Crystal record: In2Y3Al3N8 (Pm)

This crystal was derived from In2Ga3Al3N8 (Pm; itself made from InGa3N4 by substitution) by replacing Ga by Y.

How was it computed?
PBE: plane-wave DFT (VASP), gave the structure
HSE06@PBE: hybrid DFT (GPAW), at the PBE geometry
PET-OMat-S: machine-learned potential, relaxed for itself

Computing times, on virtual CPUs of a shared server
Method | k-points | One run
PBE (VASP) | 5×8×3 | not given
r2SCAN (GPAW) | 5×8×3 | 11 min on 8 CPUs
HSE06@PBE (GPAW) | 3×4×2 | 3.9 min on 8 CPUs
PET-OMat-S | n/a | under 1 s on 1 CPU
One run is the wall time to compute the 16-atom cell from scratch, at fixed geometry with those k-points, plus any analysis of its bands, orbitals and charges, which differs between methods.

The HSE06@PBE k-mesh misses a band edge, which was reached by a step of 0.17 eV along the PBE bands.

What does the calculation predict?
Band gap (eV): PBE gives 0.94, HSE06@PBE gives 2.02
Formation energy (eV/atom): PBE gives −0.968, PET-OMat-S gives −1.026
Volume per atom (Å³): PBE gives 14.37, PET-OMat-S gives 14.36
Bulk modulus (GPa): PET-OMat-S gives 130
Harmonic-mean electron mass (m_e): PBE gives 0.211

In PBE the gap is indirect; the valence edge is mainly N p; the conduction edge is mainly N s and In s.

What is known of its stability?
At 0 K, PET-OMat-S finds no imaginary vibration in a supercell of 32 atoms.

Where are the atoms?
The crystal is monoclinic (Pm). Its primitive cell in fractional coordinates:
a, b, c = 6.277, 3.479, 10.532 Å; α, β, γ = 90°, 89.43°, 90°
N 0.1679 0.5 0.0353
N 0.1964 0.5 0.5436
N 0.9742 0 0.3038
N 0.9627 0 0.7782
N 0.6621 0 0.0852
N 0.6183 0 0.5639
N 0.5399 0.5 0.3212
N 0.5456 0.5 0.8001
Al 0.6759 0 0.2682
Al 0.6632 0 0.7424
Al 0.4958 0.5 0.504
Y 0.1781 0.5 0.2582
Y 0.1845 0.5 0.7615
Y 0.9804 0 0.5167
In 0.9744 0 0.9968
In 0.5139 0.5 0.0045